Relaxed structures: ReO3

A uniaxial stress strained ReO3 along [001]. Positive strain is tensile. The atoms and the rest of the lattice relaxed, so that the only stress is the imposed one.

ReO3 (Pm-3m), relaxed in LDA (GPAW):
{"group": "Pm-3m", "cell": {"a": 3.701}, "sites": [["O", "3d", 0, 0, 0.5], ["Re", "1a", 0, 0, 0]]}

ReO3 (Pm-3m), relaxed in PBE (SIESTA):
{"group": "Pm-3m", "cell": {"a": 3.785}, "sites": [["O", "3d", 0, 0, 0.5], ["Re", "1a", 0, 0, 0]]}

ReO3 (Pm-3m), -1% uniaxial strain along [001], relaxed in PBEsol (VASP):
{"group": "P4/mmm", "cell": {"a": 3.771, "c": 3.73}, "sites": [["O", "1b", 0, 0, 0.5], ["O", "2f", 0, 0.5, 0], ["Re", "1a", 0, 0, 0]]}

ReO3 (Pm-3m), -1% uniaxial strain along [001], relaxed in LDA (GPAW):
{"group": "P4/mmm", "cell": {"a": 3.704, "c": 3.664}, "sites": [["O", "1b", 0, 0, 0.5], ["O", "2f", 0, 0.5, 0], ["Re", "1a", 0, 0, 0]]}

ReO3 (Pm-3m), -1% uniaxial strain along [001], relaxed in r2SCAN (VASP):
{"group": "P4/mmm", "cell": {"a": 3.769, "c": 3.728}, "sites": [["O", "1b", 0, 0, 0.5], ["O", "2f", 0, 0.5, 0], ["Re", "1a", 0, 0, 0]]}

ReO3 (Pm-3m), -1% uniaxial strain along [001], relaxed in PBE (SIESTA):
{"group": "P4/mmm", "cell": {"a": 3.788, "c": 3.747}, "sites": [["O", "1b", 0, 0, 0.5], ["O", "2f", 0, 0.5, 0], ["Re", "1a", 0, 0, 0]]}

ReO3 (Pm-3m), +1% uniaxial strain along [001], relaxed in PBEsol (VASP):
{"group": "P4/mmm", "cell": {"a": 3.765, "c": 3.805}, "sites": [["O", "1b", 0, 0, 0.5], ["O", "2f", 0, 0.5, 0], ["Re", "1a", 0, 0, 0]]}

ReO3 (Pm-3m), +1% uniaxial strain along [001], relaxed in LDA (GPAW):
{"group": "P4/mmm", "cell": {"a": 3.698, "c": 3.738}, "sites": [["O", "1b", 0, 0, 0.5], ["O", "2f", 0, 0.5, 0], ["Re", "1a", 0, 0, 0]]}

ReO3 (Pm-3m), +1% uniaxial strain along [001], relaxed in r2SCAN (VASP):
{"group": "P4/mmm", "cell": {"a": 3.762, "c": 3.803}, "sites": [["O", "1b", 0, 0, 0.5], ["O", "2f", 0, 0.5, 0], ["Re", "1a", 0, 0, 0]]}

ReO3 (Pm-3m), +1% uniaxial strain along [001], relaxed in PBE (SIESTA):
{"group": "P4/mmm", "cell": {"a": 3.782, "c": 3.823}, "sites": [["O", "1b", 0, 0, 0.5], ["O", "2f", 0, 0.5, 0], ["Re", "1a", 0, 0, 0]]}

ReO3 (Pm-3m), +2% uniaxial strain along [001], relaxed in PBEsol (VASP):
{"group": "P4/mmm", "cell": {"a": 3.762, "c": 3.843}, "sites": [["O", "1b", 0, 0, 0.5], ["O", "2f", 0, 0.5, 0], ["Re", "1a", 0, 0, 0]]}

ReO3 (Pm-3m), +2% uniaxial strain along [001], relaxed in LDA (GPAW):
{"group": "P4/mmm", "cell": {"a": 3.696, "c": 3.775}, "sites": [["O", "1b", 0, 0, 0.5], ["O", "2f", 0, 0.5, 0], ["Re", "1a", 0, 0, 0]]}

ReO3 (Pm-3m), +2% uniaxial strain along [001], relaxed in r2SCAN (VASP):
{"group": "P4/mmm", "cell": {"a": 3.759, "c": 3.841}, "sites": [["O", "1b", 0, 0, 0.5], ["O", "2f", 0, 0.5, 0], ["Re", "1a", 0, 0, 0]]}

ReO3 (Pm-3m), +2% uniaxial strain along [001], relaxed in PBE (SIESTA):
{"group": "P4/mmm", "cell": {"a": 3.78, "c": 3.86}, "sites": [["O", "1b", 0, 0, 0.5], ["O", "2f", 0, 0.5, 0], ["Re", "1a", 0, 0, 0]]}

ReO3 (Pm-3m), +2% uniaxial strain along [001], other dimensions held, relaxed in PBEsol (VASP):
{"group": "P4/mmm", "cell": {"a": 3.768, "c": 3.843}, "sites": [["O", "1b", 0, 0, 0.5], ["O", "2f", 0, 0.5, 0], ["Re", "1a", 0, 0, 0]]}

ReO3 (Pm-3m), +2% uniaxial strain along [001], other dimensions held, relaxed in LDA (GPAW):
{"group": "P4/mmm", "cell": {"a": 3.701, "c": 3.775}, "sites": [["O", "1b", 0, 0, 0.5], ["O", "2f", 0, 0.5, 0], ["Re", "1a", 0, 0, 0]]}

ReO3 (Pm-3m), +2% uniaxial strain along [001], other dimensions held, relaxed in r2SCAN (VASP):
{"group": "P4/mmm", "cell": {"a": 3.765, "c": 3.841}, "sites": [["O", "1b", 0, 0, 0.5], ["O", "2f", 0, 0.5, 0], ["Re", "1a", 0, 0, 0]]}

ReO3 (Pm-3m), +2% uniaxial strain along [001], other dimensions held, relaxed in PBE (SIESTA):
{"group": "P4/mmm", "cell": {"a": 3.785, "c": 3.86}, "sites": [["O", "1b", 0, 0, 0.5], ["O", "2f", 0, 0.5, 0], ["Re", "1a", 0, 0, 0]]}
